Relaxed structures: InGa4As5

The amount of Be in InGa4As5 was varied, by putting it in place of one Ga atom in cells of 30 and 10 atoms. In each cell the atoms and the lattice relaxed.

Be substituting for Ga in InGa4As5 (I-4), 8.33% Be, relaxed in PBEsol (VASP):
30
Lattice="-9.0434 -0.0019 0.0003 -0.0019 -9.0417 0.0006 4.5224 4.5212 8.5151" pbc="T T T"
Ga -6.291 -8.105 0.04
Ga -0.883 -6.253 0.026
In -4.544 -4.574 0.032
Ga -8.147 -2.783 0.032
Ga -2.744 -0.904 0.002
As -1.901 -8.072 1.332
As -7.153 -0.957 1.335
As 0.127 -4.581 1.512
As -3.558 -2.649 1.51
As -5.61 -6.356 1.608
Ga -3.677 -7.248 2.809
Be -7.268 -5.42 2.841
Ga -1.726 -3.638 2.815
Ga -5.44 -1.832 2.863
In 0.018 0.055 2.867
As -6.474 -3.694 4.071
As -2.636 -5.476 4.165
As -0.94 -1.881 4.343
As -4.537 -0.011 4.256
As 1.017 2.026 4.253
In -4.564 -4.514 5.644
Ga 0.945 -2.765 5.643
Ga 2.699 0.925 5.649
Ga -0.864 2.736 5.643
Ga -2.744 -0.902 5.682
As 1.89 -0.953 7.004
As -1.876 0.961 7.005
As -0.008 -4.509 7.099
As -3.578 -2.644 7.183
As 3.577 2.62 7.189

Be substituting for Ga in InGa4As5 (I-4), 25% Be, relaxed in PBEsol (VASP):
10
Lattice="-0.0001 -0.0004 5.6517 4.4453 4.4415 2.8254 -4.4387 4.4348 2.8257" pbc="T T T"
Be 1.747 3.556 2.824
As 2.535 5.266 4.049
As -2.583 3.502 4.147
As 0.996 1.969 4.227
Ga 0.879 6.14 5.625
Ga -0.846 2.678 5.677
In 4.404 4.451 5.68
As 0.111 4.383 7.161
Ga -1.727 5.368 8.456
As -1.042 7.07 10.081
